Relaxed structures: Ti3Nb2Pd

In Ti3Nb2Pd, every Pd atom was replaced by Cu or Au. Each began in the structure of Ti3Nb2Pd, and the atoms and the lattice relaxed within its symmetry.

Ti3Nb2Pd (P4/mmm), relaxed in BEEF-vdW (VASP):
{"group": "P4/mmm", "cell": {"a": 3.23, "c": 9.752}, "sites": [["Nb", "2h", 0.5, 0.5, 0.1686], ["Pd", "1d", 0.5, 0.5, 0.5], ["Ti", "1a", 0, 0, 0], ["Ti", "2g", 0, 0, 0.3351]]}

Ti3Nb2Pd (P4/mmm), relaxed in r2SCAN (our DFT code):
{"group": "P4/mmm", "cell": {"a": 3.208, "c": 9.742}, "sites": [["Nb", "2h", 0.5, 0.5, 0.1694], ["Pd", "1d", 0.5, 0.5, 0.5], ["Ti", "1a", 0, 0, 0], ["Ti", "2g", 0, 0, 0.3373]]}

Ti3Nb2Cu (P4/mmm), relaxed in r2SCAN (our DFT code):
{"group": "P4/mmm", "cell": {"a": 3.215, "c": 9.483}, "sites": [["Cu", "1d", 0.5, 0.5, 0.5], ["Nb", "2h", 0.5, 0.5, 0.174], ["Ti", "1a", 0, 0, 0], ["Ti", "2g", 0, 0, 0.3419]]}

Ti3Nb2Au (P4/mmm), relaxed in BEEF-vdW (VASP):
{"group": "P4/mmm", "cell": {"a": 3.288, "c": 9.66}, "sites": [["Au", "1d", 0.5, 0.5, 0.5], ["Nb", "2h", 0.5, 0.5, 0.1675], ["Ti", "1a", 0, 0, 0], ["Ti", "2g", 0, 0, 0.3269]]}

Ti3Nb2Au (P4/mmm), relaxed in r2SCAN (our DFT code):
{"group": "P4/mmm", "cell": {"a": 3.272, "c": 9.599}, "sites": [["Au", "1d", 0.5, 0.5, 0.5], ["Nb", "2h", 0.5, 0.5, 0.1683], ["Ti", "1a", 0, 0, 0], ["Ti", "2g", 0, 0, 0.3297]]}
